Relaxed structures: HfSSe

Biaxial strain was applied to HfSSe in the (0001) plane. Positive strain is tensile. The atoms and the rest of the lattice relaxed, so that the only stress is the imposed one.

HfSSe (P3m1), relaxed in rev-vdW-DF2 (Quantum ESPRESSO):
{"group": "P3m1", "cell": {"a": 3.68, "c": 6.013}, "sites": [["Hf", "1b", "1/3", "2/3", 0.9998], ["S", "1a", 0, 0, 0.7667], ["Se", "1c", "2/3", "1/3", 0.2692]]}

HfSSe (P3m1), -1.5% biaxial strain in the (0001) plane, relaxed in r2SCAN+D3(BJ) (VASP):
{"group": "P3m1", "cell": {"a": 3.626, "c": 6.076}, "sites": [["Hf", "1b", "1/3", "2/3", 0], ["S", "1a", 0, 0, 0.7683], ["Se", "1c", "2/3", "1/3", 0.2673]]}

HfSSe (P3m1), -1.5% biaxial strain in the (0001) plane, relaxed in rev-vdW-DF2 (Quantum ESPRESSO):
{"group": "P3m1", "cell": {"a": 3.625, "c": 6.051}, "sites": [["Hf", "1b", "1/3", "2/3", 0.0002], ["S", "1a", 0, 0, 0.7641], ["Se", "1c", "2/3", "1/3", 0.2715]]}

HfSSe (P3m1), -1.5% biaxial strain in the (0001) plane, relaxed in r2SCAN+rVV10 (VASP):
{"group": "P3m1", "cell": {"a": 3.631, "c": 6.09}, "sites": [["Hf", "1b", "1/3", "2/3", 0], ["S", "1a", 0, 0, 0.7686], ["Se", "1c", "2/3", "1/3", 0.2671]]}

HfSSe (P3m1), -3% biaxial strain in the (0001) plane, relaxed in r2SCAN+D3(BJ) (VASP):
{"group": "P3m1", "cell": {"a": 3.571, "c": 6.112}, "sites": [["Hf", "1b", "1/3", "2/3", 0.0003], ["S", "1a", 0, 0, 0.7658], ["Se", "1c", "2/3", "1/3", 0.2696]]}

HfSSe (P3m1), -3% biaxial strain in the (0001) plane, relaxed in rev-vdW-DF2 (Quantum ESPRESSO):
{"group": "P3m1", "cell": {"a": 3.57, "c": 6.091}, "sites": [["Hf", "1b", "1/3", "2/3", 0.0005], ["S", "1a", 0, 0, 0.7616], ["Se", "1c", "2/3", "1/3", 0.2736]]}

HfSSe (P3m1), -4.5% biaxial strain in the (0001) plane, relaxed in r2SCAN+D3(BJ) (VASP):
{"group": "P3m1", "cell": {"a": 3.516, "c": 6.146}, "sites": [["Hf", "1b", "1/3", "2/3", 0.0006], ["S", "1a", 0, 0, 0.7633], ["Se", "1c", "2/3", "1/3", 0.2718]]}

HfSSe (P3m1), -4.5% biaxial strain in the (0001) plane, relaxed in rev-vdW-DF2 (Quantum ESPRESSO):
{"group": "P3m1", "cell": {"a": 3.514, "c": 6.123}, "sites": [["Hf", "1b", "1/3", "2/3", 0.0006], ["S", "1a", 0, 0, 0.7588], ["Se", "1c", "2/3", "1/3", 0.2763]]}

HfSSe (P3m1), -4.5% biaxial strain in the (0001) plane, other dimensions held, relaxed in r2SCAN+D3(BJ) (VASP):
{"group": "P3m1", "cell": {"a": 3.516, "c": 6.037}, "sites": [["Hf", "1b", "1/3", "2/3", 0.0004], ["S", "1a", 0, 0, 0.7594], ["Se", "1c", "2/3", "1/3", 0.2759]]}

HfSSe (P3m1), -4.5% biaxial strain in the (0001) plane, other dimensions held, relaxed in rev-vdW-DF2 (Quantum ESPRESSO):
{"group": "P3m1", "cell": {"a": 3.514, "c": 6.013}, "sites": [["Hf", "1b", "1/3", "2/3", 0.0005], ["S", "1a", 0, 0, 0.7548], ["Se", "1c", "2/3", "1/3", 0.2804]]}
